Relaxed structures: InB4N4P

The amount of As in InB4N4P was varied, by putting it in place of one P atom in cells of 70 and 40 atoms. In each cell the atoms and the lattice relaxed.

InB4N4P (R3m), relaxed in r2SCAN+SOC:
{"group": "R3m", "cell": {"a": 2.876, "c": 36.77}, "sites": [["B", "3a", 0, 0, 0.0083], ["B", "3a", 0, 0, 0.1968], ["B", "3a", 0, 0, 0.3975], ["B", "3a", 0, 0, 0.7875], ["In", "3a", 0, 0, 0.6034], ["N", "3a", 0, 0, 0.3567], ["N", "3a", 0, 0, 0.5426], ["N", "3a", 0, 0, 0.7456], ["N", "3a", 0, 0, 0.9684], ["P", "3a", 0, 0, 0.1432]]}

InB4N4P (R3m), relaxed in HSE06:
{"group": "R3m", "cell": {"a": 2.875, "c": 36.398}, "sites": [["B", "3a", 0, 0, 0.0083], ["B", "3a", 0, 0, 0.1969], ["B", "3a", 0, 0, 0.3978], ["B", "3a", 0, 0, 0.788], ["In", "3a", 0, 0, 0.6032], ["N", "3a", 0, 0, 0.3563], ["N", "3a", 0, 0, 0.5432], ["N", "3a", 0, 0, 0.7455], ["N", "3a", 0, 0, 0.9677], ["P", "3a", 0, 0, 0.1432]]}

As substituting for P in InB4N4P (R3m), 14.3% As, relaxed in r2SCAN:
{"group": "R3", "cell": {"a": 7.627, "c": 36.842}, "sites": [["As", "3a", 0, 0, 0.5725], ["B", "3a", 0, 0, 0.2161], ["B", "3a", 0, 0, 0.437], ["B", "3a", 0, 0, 0.6272], ["B", "3a", 0, 0, 0.826], ["B", "9b", 0.0456, 0.8084, 0.8827], ["B", "9b", 0.0471, 0.81, 0.1035], ["B", "9b", 0.0481, 0.8103, 0.2921], ["B", "9b", 0.0483, 0.8082, 0.4926], ["B", "9b", 0.1366, 0.4203, 0.2153], ["B", "9b", 0.1418, 0.4287, 0.6254], ["B", "9b", 0.143, 0.4291, 0.8259], ["B", "9b", 0.1431, 0.4287, 0.4368], ["In", "3a", 0, 0, 0.0319], ["In", "9b", 0.0479, 0.8089, 0.6989], ["In", "9b", 0.1432, 0.4292, 0.0321], ["N", "3a", 0, 0, 0.1741], ["N", "3a", 0, 0, 0.3972], ["N", "3a", 0, 0, 0.7852], ["N", "3a", 0, 0, 0.9711], ["N", "9b", 0.0467, 0.8091, 0.8408], ["N", "9b", 0.0478, 0.8098, 0.6385], ["N", "9b", 0.0481, 0.8094, 0.4519], ["N", "9b", 0.0484, 0.8106, 0.0637], ["N", "9b", 0.1413, 0.4262, 0.1738], ["N", "9b", 0.1429, 0.4286, 0.397], ["N", "9b", 0.1431, 0.4288, 0.9712], ["N", "9b", 0.1438, 0.4289, 0.7851], ["P", "9b", 0.0463, 0.8092, 0.2383], ["P", "9b", 0.1423, 0.4298, 0.5716]]}

As substituting for P in InB4N4P (R3m), 14.3% As, relaxed in PBEsol:
{"group": "R3", "cell": {"a": 7.546, "c": 37.173}, "sites": [["As", "3a", 0, 0, 0.4272], ["B", "3a", 0, 0, 0.1741], ["B", "3a", 0, 0, 0.3723], ["B", "3a", 0, 0, 0.5626], ["B", "3a", 0, 0, 0.785], ["B", "9b", 0.0465, 0.2378, 0.0409], ["B", "9b", 0.0476, 0.2378, 0.2295], ["B", "9b", 0.048, 0.238, 0.8409], ["B", "9b", 0.0494, 0.2462, 0.4524], ["B", "9b", 0.1419, 0.7128, 0.785], ["B", "9b", 0.142, 0.7147, 0.1742], ["B", "9b", 0.1431, 0.7141, 0.5627], ["B", "9b", 0.1437, 0.7147, 0.3742], ["In", "3a", 0, 0, 0.9678], ["In", "9b", 0.0475, 0.2374, 0.6343], ["In", "9b", 0.1421, 0.7147, 0.9676], ["N", "3a", 0, 0, 0.0297], ["N", "3a", 0, 0, 0.2146], ["N", "3a", 0, 0, 0.6019], ["N", "3a", 0, 0, 0.8262], ["N", "9b", 0.0477, 0.2379, 0.2689], ["N", "9b", 0.0478, 0.2378, 0.6963], ["N", "9b", 0.0481, 0.2397, 0.4931], ["N", "9b", 0.0483, 0.2381, 0.8813], ["N", "9b", 0.1427, 0.7146, 0.2145], ["N", "9b", 0.1428, 0.7139, 0.8262], ["N", "9b", 0.1431, 0.7144, 0.0288], ["N", "9b", 0.1437, 0.715, 0.6021], ["P", "9b", 0.0465, 0.237, 0.0949], ["P", "9b", 0.1425, 0.7132, 0.4283]]}

As substituting for P in InB4N4P (R3m), 14.3% As, relaxed in r2SCAN+SOC:
{"group": "R3", "cell": {"a": 7.626, "c": 36.84}, "sites": [["As", "3a", 0, 0, 0.4275], ["B", "3a", 0, 0, 0.174], ["B", "3a", 0, 0, 0.3728], ["B", "3a", 0, 0, 0.563], ["B", "3a", 0, 0, 0.7839], ["B", "9b", 0.0465, 0.238, 0.0413], ["B", "9b", 0.0473, 0.2376, 0.8408], ["B", "9b", 0.0477, 0.238, 0.2298], ["B", "9b", 0.0496, 0.2463, 0.4513], ["B", "9b", 0.1415, 0.715, 0.1741], ["B", "9b", 0.1417, 0.7122, 0.784], ["B", "9b", 0.1433, 0.7137, 0.5632], ["B", "9b", 0.1436, 0.7148, 0.3746], ["In", "3a", 0, 0, 0.9682], ["In", "9b", 0.0473, 0.2375, 0.6346], ["In", "9b", 0.1422, 0.7145, 0.9677], ["N", "3a", 0, 0, 0.0289], ["N", "3a", 0, 0, 0.2148], ["N", "3a", 0, 0, 0.6028], ["N", "3a", 0, 0, 0.8259], ["N", "9b", 0.0476, 0.2379, 0.6955], ["N", "9b", 0.0476, 0.2381, 0.2697], ["N", "9b", 0.0483, 0.2378, 0.8815], ["N", "9b", 0.0484, 0.2404, 0.4928], ["N", "9b", 0.1424, 0.7133, 0.8259], ["N", "9b", 0.1428, 0.7147, 0.2148], ["N", "9b", 0.1431, 0.7145, 0.0281], ["N", "9b", 0.1439, 0.7151, 0.603], ["P", "9b", 0.0458, 0.2368, 0.095], ["P", "9b", 0.1425, 0.713, 0.4283]]}

As substituting for P in InB4N4P (R3m), 14.3% As, relaxed in HSE06:
{"group": "R3", "cell": {"a": 7.622, "c": 36.48}, "sites": [["As", "3a", 0, 0, 0.4275], ["B", "3a", 0, 0, 0.1738], ["B", "3a", 0, 0, 0.3727], ["B", "3a", 0, 0, 0.5632], ["B", "3a", 0, 0, 0.7835], ["B", "9b", 0.0469, 0.2381, 0.0411], ["B", "9b", 0.0473, 0.2376, 0.8405], ["B", "9b", 0.0477, 0.2381, 0.2298], ["B", "9b", 0.0498, 0.2464, 0.4509], ["B", "9b", 0.1416, 0.7118, 0.7835], ["B", "9b", 0.1418, 0.7147, 0.1739], ["B", "9b", 0.1433, 0.7147, 0.3744], ["B", "9b", 0.1434, 0.7142, 0.5632], ["In", "3a", 0, 0, 0.9684], ["In", "9b", 0.0473, 0.2379, 0.6349], ["In", "9b", 0.1425, 0.7145, 0.9678], ["N", "3a", 0, 0, 0.0283], ["N", "3a", 0, 0, 0.2152], ["N", "3a", 0, 0, 0.6037], ["N", "3a", 0, 0, 0.8259], ["N", "9b", 0.0475, 0.2378, 0.6948], ["N", "9b", 0.0478, 0.2384, 0.2703], ["N", "9b", 0.0482, 0.2378, 0.8819], ["N", "9b", 0.0484, 0.2402, 0.4929], ["N", "9b", 0.1424, 0.7134, 0.826], ["N", "9b", 0.1428, 0.7145, 0.0276], ["N", "9b", 0.1428, 0.7145, 0.2152], ["N", "9b", 0.144, 0.7152, 0.6037], ["P", "9b", 0.0453, 0.2367, 0.095], ["P", "9b", 0.1424, 0.7127, 0.4283]]}

As substituting for P in InB4N4P (R3m), 25% As, relaxed in r2SCAN:
{"group": "R3m", "cell": {"a": 5.772, "c": 36.913}, "sites": [["As", "3a", 0, 0, 0.644], ["B", "3a", 0, 0, 0.2874], ["B", "3a", 0, 0, 0.5084], ["B", "3a", 0, 0, 0.6986], ["B", "3a", 0, 0, 0.8969], ["B", "9b", 0.0011, 0.5005, 0.6969], ["B", "9b", 0.0012, 0.5006, 0.8973], ["B", "9b", 0.1668, 0.3337, 0.8415], ["B", "9b", 0.1712, 0.3423, 0.62], ["In", "3a", 0, 0, 0.1034], ["In", "9b", 0.0005, 0.5003, 0.1038], ["N", "3a", 0, 0, 0.0426], ["N", "3a", 0, 0, 0.2455], ["N", "3a", 0, 0, 0.4687], ["N", "3a", 0, 0, 0.8563], ["N", "9b", 0.0002, 0.5001, 0.0432], ["N", "9b", 0.0005, 0.5002, 0.8566], ["N", "9b", 0.1671, 0.3342, 0.8018], ["N", "9b", 0.1676, 0.3351, 0.5785], ["P", "9b", 0.0001, 0.5, 0.6429]]}

As substituting for P in InB4N4P (R3m), 25% As, relaxed in PBEsol:
{"group": "R3m", "cell": {"a": 5.714, "c": 37.216}, "sites": [["As", "3a", 0, 0, 0.6442], ["B", "3a", 0, 0, 0.2865], ["B", "3a", 0, 0, 0.5088], ["B", "3a", 0, 0, 0.699], ["B", "3a", 0, 0, 0.8968], ["B", "9b", 0.0008, 0.5004, 0.6973], ["B", "9b", 0.0013, 0.5006, 0.8972], ["B", "9b", 0.1669, 0.3337, 0.8419], ["B", "9b", 0.1715, 0.3429, 0.619], ["In", "3a", 0, 0, 0.1036], ["In", "9b", 0.0004, 0.5002, 0.104], ["N", "3a", 0, 0, 0.0419], ["N", "3a", 0, 0, 0.2452], ["N", "3a", 0, 0, 0.4695], ["N", "3a", 0, 0, 0.8566], ["N", "9b", 0.0004, 0.5002, 0.8569], ["N", "9b", 0.0005, 0.5002, 0.0425], ["N", "9b", 0.1671, 0.3342, 0.8026], ["N", "9b", 0.1674, 0.3349, 0.5782], ["P", "9b", 0.1669, 0.3338, 0.9764]]}

As substituting for P in InB4N4P (R3m), 25% As, relaxed in r2SCAN+SOC:
{"group": "R3m", "cell": {"a": 5.771, "c": 36.919}, "sites": [["As", "3a", 0, 0, 0.144], ["B", "3a", 0, 0, 0.0084], ["B", "3a", 0, 0, 0.1986], ["B", "3a", 0, 0, 0.3969], ["B", "3a", 0, 0, 0.7874], ["B", "9b", 0.0011, 0.5005, 0.197], ["B", "9b", 0.0012, 0.5006, 0.3973], ["B", "9b", 0.1668, 0.3337, 0.3415], ["B", "9b", 0.1711, 0.3423, 0.12], ["In", "3a", 0, 0, 0.6034], ["In", "9b", 0.0005, 0.5003, 0.6038], ["N", "3a", 0, 0, 0.3563], ["N", "3a", 0, 0, 0.5426], ["N", "3a", 0, 0, 0.7455], ["N", "3a", 0, 0, 0.9687], ["N", "9b", 0.0002, 0.5001, 0.5432], ["N", "9b", 0.0004, 0.5002, 0.3566], ["N", "9b", 0.1671, 0.3341, 0.3018], ["N", "9b", 0.1675, 0.3351, 0.0785], ["P", "9b", 0, 0.5, 0.1429]]}

As substituting for P in InB4N4P (R3m), 25% As, relaxed in HSE06:
{"group": "R3m", "cell": {"a": 5.752, "c": 36.723}, "sites": [["As", "3a", 0, 0, 0.8559], ["B", "3a", 0, 0, 0.2126], ["B", "3a", 0, 0, 0.603], ["B", "3a", 0, 0, 0.8011], ["B", "3a", 0, 0, 0.9916], ["B", "9b", 0.0004, 0.5002, 0.9918], ["B", "9b", 0.0086, 0.5043, 0.2134], ["B", "9b", 0.1671, 0.3342, 0.1361], ["B", "9b", 0.1672, 0.3344, 0.936], ["In", "3a", 0, 0, 0.3966], ["In", "9b", 0.1669, 0.3338, 0.7295], ["N", "3a", 0, 0, 0.0316], ["N", "3a", 0, 0, 0.2546], ["N", "3a", 0, 0, 0.457], ["N", "3a", 0, 0, 0.6439], ["N", "9b", 0.001, 0.5005, 0.0318], ["N", "9b", 0.0016, 0.5008, 0.255], ["N", "9b", 0.1669, 0.3338, 0.977], ["N", "9b", 0.1669, 0.3338, 0.7898], ["P", "9b", 0.1668, 0.3335, 0.1904]]}
